Relaxed structures: Sc2ZrIn

In Sc2ZrIn, every Zr atom was replaced by Ti or Hf. Each began in the structure of Sc2ZrIn, and the atoms and the lattice relaxed within its symmetry.

Sc2ZrIn (P4/mmm), relaxed in PBEsol (our DFT code):
{"group": "P4/mmm", "cell": {"a": 3.28, "c": 8.276}, "sites": [["In", "1d", 0.5, 0.5, 0.5], ["Sc", "2g", 0, 0, 0.256], ["Zr", "1c", 0.5, 0.5, 0]]}

Sc2ZrIn (P4/mmm), relaxed in LDA (VASP):
{"group": "P4/mmm", "cell": {"a": 3.239, "c": 8.181}, "sites": [["In", "1d", 0.5, 0.5, 0.5], ["Sc", "2g", 0, 0, 0.2558], ["Zr", "1c", 0.5, 0.5, 0]]}

Sc2ZrIn (P4/mmm), relaxed in LAK (VASP):
{"group": "P4/mmm", "cell": {"a": 3.402, "c": 8.418}, "sites": [["In", "1d", 0.5, 0.5, 0.5], ["Sc", "2g", 0, 0, 0.257], ["Zr", "1c", 0.5, 0.5, 0]]}

Sc2ZrIn (P4/mmm), relaxed in MS0 (VASP):
{"group": "P4/mmm", "cell": {"a": 3.325, "c": 8.409}, "sites": [["In", "1d", 0.5, 0.5, 0.5], ["Sc", "2g", 0, 0, 0.2573], ["Zr", "1c", 0.5, 0.5, 0]]}

Sc2ZrIn (P4/mmm), relaxed in HSE12s (our DFT code):
{"group": "P4/mmm", "cell": {"a": 3.351, "c": 8.325}, "sites": [["In", "1d", 0.5, 0.5, 0.5], ["Sc", "2g", 0, 0, 0.2564], ["Zr", "1c", 0.5, 0.5, 0]]}

Sc2ZrIn (P4/mmm), relaxed in HSE06 (our DFT code):
{"group": "P4/mmm", "cell": {"a": 3.338, "c": 8.334}, "sites": [["In", "1d", 0.5, 0.5, 0.5], ["Sc", "2g", 0, 0, 0.2561], ["Zr", "1c", 0.5, 0.5, 0]]}

Sc2ZrIn (P4/mmm), relaxed in WC (SIESTA):
{"group": "P4/mmm", "cell": {"a": 3.286, "c": 8.3}, "sites": [["In", "1d", 0.5, 0.5, 0.5], ["Sc", "2g", 0, 0, 0.2549], ["Zr", "1c", 0.5, 0.5, 0]]}

Sc2TiIn (P4/mmm), unstable to distortion according to a learned potential, relaxed in PBEsol (our DFT code):
{"group": "P4/mmm", "cell": {"a": 3.228, "c": 7.988}, "sites": [["In", "1d", 0.5, 0.5, 0.5], ["Sc", "2g", 0, 0, 0.2428], ["Ti", "1c", 0.5, 0.5, 0]]}

Sc2TiIn (P4/mmm), unstable to distortion according to a learned potential, relaxed in LDA (VASP):
{"group": "P4/mmm", "cell": {"a": 3.177, "c": 7.93}, "sites": [["In", "1d", 0.5, 0.5, 0.5], ["Sc", "2g", 0, 0, 0.2424], ["Ti", "1c", 0.5, 0.5, 0]]}

Sc2TiIn (P4/mmm), unstable to distortion according to a learned potential, relaxed in LAK (VASP):
{"group": "P4/mmm", "cell": {"a": 3.37, "c": 7.978}, "sites": [["In", "1d", 0.5, 0.5, 0.5], ["Sc", "2g", 0, 0, 0.2423], ["Ti", "1c", 0.5, 0.5, 0]]}

Sc2TiIn (P4/mmm), unstable to distortion according to a learned potential, relaxed in MS0 (VASP):
{"group": "P4/mmm", "cell": {"a": 3.267, "c": 8.151}, "sites": [["In", "1d", 0.5, 0.5, 0.5], ["Sc", "2g", 0, 0, 0.2469], ["Ti", "1c", 0.5, 0.5, 0]]}

Sc2TiIn (P4/mmm), unstable to distortion according to a learned potential, relaxed in HSE06 (our DFT code):
{"group": "P4/mmm", "cell": {"a": 3.301, "c": 7.94}, "sites": [["In", "1d", 0.5, 0.5, 0.5], ["Sc", "2g", 0, 0, 0.2429], ["Ti", "1c", 0.5, 0.5, 0]]}

Sc2HfIn (P4/mmm), relaxed in LDA (VASP):
{"group": "P4/mmm", "cell": {"a": 3.203, "c": 8.245}, "sites": [["Hf", "1c", 0.5, 0.5, 0], ["In", "1d", 0.5, 0.5, 0.5], ["Sc", "2g", 0, 0, 0.2533]]}

Sc2HfIn (P4/mmm), relaxed in LAK (VASP):
{"group": "P4/mmm", "cell": {"a": 3.34, "c": 8.542}, "sites": [["Hf", "1c", 0.5, 0.5, 0], ["In", "1d", 0.5, 0.5, 0.5], ["Sc", "2g", 0, 0, 0.2548]]}

Sc2HfIn (P4/mmm), relaxed in MS0 (VASP):
{"group": "P4/mmm", "cell": {"a": 3.284, "c": 8.416}, "sites": [["Hf", "1c", 0.5, 0.5, 0], ["In", "1d", 0.5, 0.5, 0.5], ["Sc", "2g", 0, 0, 0.2542]]}

Sc2HfIn (P4/mmm), relaxed in HSE12s (our DFT code):
{"group": "P4/mmm", "cell": {"a": 3.331, "c": 8.343}, "sites": [["Hf", "1c", 0.5, 0.5, 0], ["In", "1d", 0.5, 0.5, 0.5], ["Sc", "2g", 0, 0, 0.2551]]}

Sc2HfIn (P4/mmm), relaxed in HSE06 (our DFT code):
{"group": "P4/mmm", "cell": {"a": 3.313, "c": 8.369}, "sites": [["Hf", "1c", 0.5, 0.5, 0], ["In", "1d", 0.5, 0.5, 0.5], ["Sc", "2g", 0, 0, 0.2544]]}

Sc2HfIn (P4/mmm), relaxed in WC (SIESTA):
{"group": "P4/mmm", "cell": {"a": 3.24, "c": 8.415}, "sites": [["Hf", "1c", 0.5, 0.5, 0], ["In", "1d", 0.5, 0.5, 0.5], ["Sc", "2g", 0, 0, 0.2525]]}

Sc2TiIn (P4/mmm), held on the lattice of Sc2ZrIn, relaxed in r2SCAN (our DFT code):
{"group": "P4/mmm", "cell": {"a": 3.343, "c": 8.284}, "sites": [["In", "1d", 0.5, 0.5, 0.5], ["Sc", "2g", 0, 0, 0.2435], ["Ti", "1c", 0.5, 0.5, 0]]}

Sc2TiIn (P4/mmm), held on the lattice of Sc2ZrIn, relaxed in PBEsol (our DFT code):
{"group": "P4/mmm", "cell": {"a": 3.28, "c": 8.276}, "sites": [["In", "1d", 0.5, 0.5, 0.5], ["Sc", "2g", 0, 0, 0.2425], ["Ti", "1c", 0.5, 0.5, 0]]}

Sc2TiIn (P4/mmm), held on the lattice of Sc2ZrIn, relaxed in LDA (VASP):
{"group": "P4/mmm", "cell": {"a": 3.239, "c": 8.181}, "sites": [["In", "1d", 0.5, 0.5, 0.5], ["Sc", "2g", 0, 0, 0.2422], ["Ti", "1c", 0.5, 0.5, 0]]}

Sc2TiIn (P4/mmm), held on the lattice of Sc2ZrIn, relaxed in LAK (VASP):
{"group": "P4/mmm", "cell": {"a": 3.402, "c": 8.418}, "sites": [["In", "1d", 0.5, 0.5, 0.5], ["Sc", "2g", 0, 0, 0.242], ["Ti", "1c", 0.5, 0.5, 0]]}

Sc2TiIn (P4/mmm), held on the lattice of Sc2ZrIn, relaxed in MS0 (VASP):
{"group": "P4/mmm", "cell": {"a": 3.326, "c": 8.407}, "sites": [["In", "1d", 0.5, 0.5, 0.5], ["Sc", "2g", 0, 0, 0.2446], ["Ti", "1c", 0.5, 0.5, 0]]}

Sc2TiIn (P4/mmm), held on the lattice of Sc2ZrIn, relaxed in HSE06 (our DFT code):
{"group": "P4/mmm", "cell": {"a": 3.339, "c": 8.333}, "sites": [["In", "1d", 0.5, 0.5, 0.5], ["Sc", "2g", 0, 0, 0.2417], ["Ti", "1c", 0.5, 0.5, 0]]}
